Tetragonal Ca2RhN2 from first principles

The starting structure is a calculated one, made by putting other elements into a structure from the Materials Project or the Crystallography Open Database and relaxing it with the learned potential PET-OMat.

The geometry is from r2SCAN (our DFT code, 500 eV cutoff) under symmetry constraints. Single-point runs followed with the hybrid HSE06 (our DFT code). Values from PBEsol (our DFT code) and the machine-learned potential SevenNet-0 follow a separate relaxation.

Computing times, on virtual CPUs of a shared AMD EPYC server
Method | k-points | One run
r2SCAN (our DFT code) | 11×11×11 | 36 s on 1 CPU
r2SCAN (GPAW) | 11×11×11 | not given
PBEsol (our DFT code) | 11×11×11 | 23 s on 1 CPU
v2-sregTM (VASP) | 11×11×11 | not given
SCAN (GPAW) | 11×11×11 | not given
HSE06 (our DFT code) | 10×10×10 | 44 s on 8 CPUs
HSEsol (our DFT code) | 10×10×10 | 41 s on 8 CPUs
SevenNet-0 | n/a | under 1 s on 1 CPU
PBEsol+DMFT (w2dynamics) | 12×12×12 | not given
One run is the wall time to compute the 5-atom cell from scratch, at fixed geometry with those k-points, plus any analysis of its bands, orbitals and charges, which differs between methods. DMFT's k-points and times are for primitive cells, which can have fewer atoms, and one run covers its bands and all the iterations of its loop.

HSE06 tends to make a metal's bands too wide and its moments too large, so a GGA is often nearer to measurement. The density of states is a broadened average over interpolated bands, and can be 20% or more from the value at the Fermi level itself.

Formation energy (eV/atom): r2SCAN gives −0.711, PBEsol gives −0.655, SevenNet-0 gives −0.627
Volume per atom (Å³): r2SCAN gives 15.80, PBEsol gives 15.38, SevenNet-0 gives 16.23
Bulk modulus (GPa): PBEsol gives 93, SevenNet-0 gives 59
Density of states at E_F (states/eV per atom): r2SCAN gives 0.68, HSE06 gives 0.52, PBEsol gives 0.69
Shear modulus (GPa): PBEsol gives 50, SevenNet-0 gives 29
Debye temperature from elasticity (K): PBEsol gives 441, SevenNet-0 gives 342
Highest phonon at Γ (cm⁻¹): PBEsol gives 746, SevenNet-0 gives 638

It has no band gap in r2SCAN. It has none in HSE06 or HSEsol either. Dynamical mean-field theory (PBEsol+DMFT in w2dynamics; U = 4.5 eV and J = 0.67 eV on Rh d; a static U of 6 eV on N p) describes the paramagnet at 600 K. Such results depend on U and J, and some true Mott insulators stay metals. The paramagnet is a Fermi liquid. It has a mass enhancement of 1.2 and no large unscreened d moment.

At 0 K, PBEsol finds no imaginary vibration at the zone centre.

The crystal is tetragonal (I4/mmm). Its primitive cell in POSCAR format:
Ca2RhN2
1.0
3.5821 0 0
0 3.5821 0
-1.7911 1.7911 6.1557
N Ca Rh
2 2 1
Direct
0.1508 0.8492 0.3016
0.8492 0.1508 0.6984
0.3493 0.6507 0.6985
0.6507 0.3493 0.3015
0 0 0